Hf2ZrAg (P4/mmm)

This crystal was built from Hf2NbAg (P4/mmm) by replacing Nb by Zr.

Method
Structure relaxed by r2SCAN in our DFT code. Relaxed separately: the hybrid HSE06 (our DFT code).

Computing times, on virtual CPUs of a shared AMD EPYC server
Method | k-points | One run
r2SCAN (our DFT code) | 12×12×6 | 56 s on 1 CPU
r2SCAN-L (VASP) | 12×12×6 | not given
r2SCAN+rVV10 (VASP) | 12×12×6 | not given
HSE06 (our DFT code) | 10×10×5 | 37 s on 6 CPUs
HISS (our DFT code) | 10×10×5 | 38 s on 6 CPUs
One run is the wall time to compute the 4-atom cell from scratch, at fixed geometry with those k-points, plus any analysis of its bands, orbitals and charges, which differs between methods.

The cell's proportions changed by 30% as it relaxed. The plasma energy is the unscreened one, from the bands' slopes on the Fermi surface, which was sampled on a fine grid of its own, and not on the k-mesh. It is not the plasmon's energy, which is shifted by transitions between bands. Among metals that have been measured, Drude fits to optical data mostly come within 10% of such values for simple and noble metals. They are up to about 40% lower for transition metals and their compounds, and lower still for strongly correlated ones. The mean over directions is a root mean square. Spin-orbit coupling can matter with Hf: in tests on metals with 5d elements, it lowered the plasma energy by 5% typically and 17% at most. The resistivity is only the part that phonons cause in a perfect, ordered crystal, by the Boltzmann equation with harmonic phonons and no thermal expansion. In tests, half of 74 compounds measured 1.1 to 2 times r2SCAN's value, or 1.2 to 2.1 times PBEsol's, in part from their defects. A quarter measured more, carbides often several times as much, and a few about a third less than was computed. Spin-orbit coupling is left out, and can matter with Hf: in tests with Ta, W, Re, Ir and Pt, leaving it out put the resistivity 4 to 36% low. The mean over directions is the inverse of the mean conductivity, and is near a polycrystal's value. HSE06 tends to make a metal's bands too wide and its moments too large, so a GGA is often nearer to measurement.

Properties
Property | Method and value
Formation energy (eV/atom) | r2SCAN gives −0.021, HSE06 gives −0.006
Volume per atom (Å³) | r2SCAN gives 21.08, HSE06 gives 21.39
Resistivity from phonons at 300 K (mean over directions), in μΩ cm | r2SCAN gives 42.2
Drude plasma energy (mean over directions), in eV | r2SCAN gives 3.23

It has no band gap in r2SCAN. It has none in HSE06 or HISS either. Local-orbital LDA in the program SIESTA disagrees on the volume per atom, giving 19.57 Å³.

Stability
At 0 K, r2SCAN finds no imaginary vibration in a supercell of 128 atoms.

Structure
The crystal is tetragonal (P4/mmm). Its primitive cell in extended XYZ format, in Å:
4
Lattice="3.1892 0 0 0 3.1892 0 0 0 8.2908" pbc="T T T"
Zr 1.595 1.595 0
Ag 1.595 1.595 4.145
Hf 0 0 2.174
Hf 0 0 6.117